Relaxed structures: Mn3Fe3Sn2

Biaxial strain was applied to Mn3Fe3Sn2 in the (0001) plane. Positive strain is tensile. The atoms and the rest of the lattice relaxed, so that the only stress is the imposed one.

Mn3Fe3Sn2 (P-6m2), spin-polarized, relaxed in PBE:
{"group": "P-6m2", "cell": {"a": 5.478, "c": 4.273}, "sites": [["Fe", "3j", 0.1488, 0.2976, 0], ["Mn", "3k", 0.3023, 0.1512, 0.5], ["Sn", "1d", "1/3", "2/3", 0.5], ["Sn", "1e", "2/3", "1/3", 0]]}

Mn3Fe3Sn2 (P-6m2), -3% biaxial strain in the (0001) plane, spin-polarized, relaxed in PBE:
{"group": "P-6m2", "cell": {"a": 5.314, "c": 4.352}, "sites": [["Fe", "3j", 0.1521, 0.3042, 0], ["Mn", "3k", 0.3077, 0.1538, 0.5], ["Sn", "1d", "1/3", "2/3", 0.5], ["Sn", "1e", "2/3", "1/3", 0]]}

Mn3Fe3Sn2 (P-6m2), -1.5% biaxial strain in the (0001) plane, spin-polarized, relaxed in PBE:
{"group": "P-6m2", "cell": {"a": 5.396, "c": 4.313}, "sites": [["Fe", "3j", 0.1504, 0.3008, 0], ["Mn", "3k", 0.3053, 0.1526, 0.5], ["Sn", "1d", "1/3", "2/3", 0.5], ["Sn", "1e", "2/3", "1/3", 0]]}

Mn3Fe3Sn2 (P-6m2), +1.5% biaxial strain in the (0001) plane, spin-polarized, relaxed in PBE:
{"group": "P-6m2", "cell": {"a": 5.56, "c": 4.229}, "sites": [["Fe", "3j", 0.1474, 0.2948, 0], ["Mn", "3k", 0.299, 0.1495, 0.5], ["Sn", "1d", "1/3", "2/3", 0.5], ["Sn", "1e", "2/3", "1/3", 0]]}
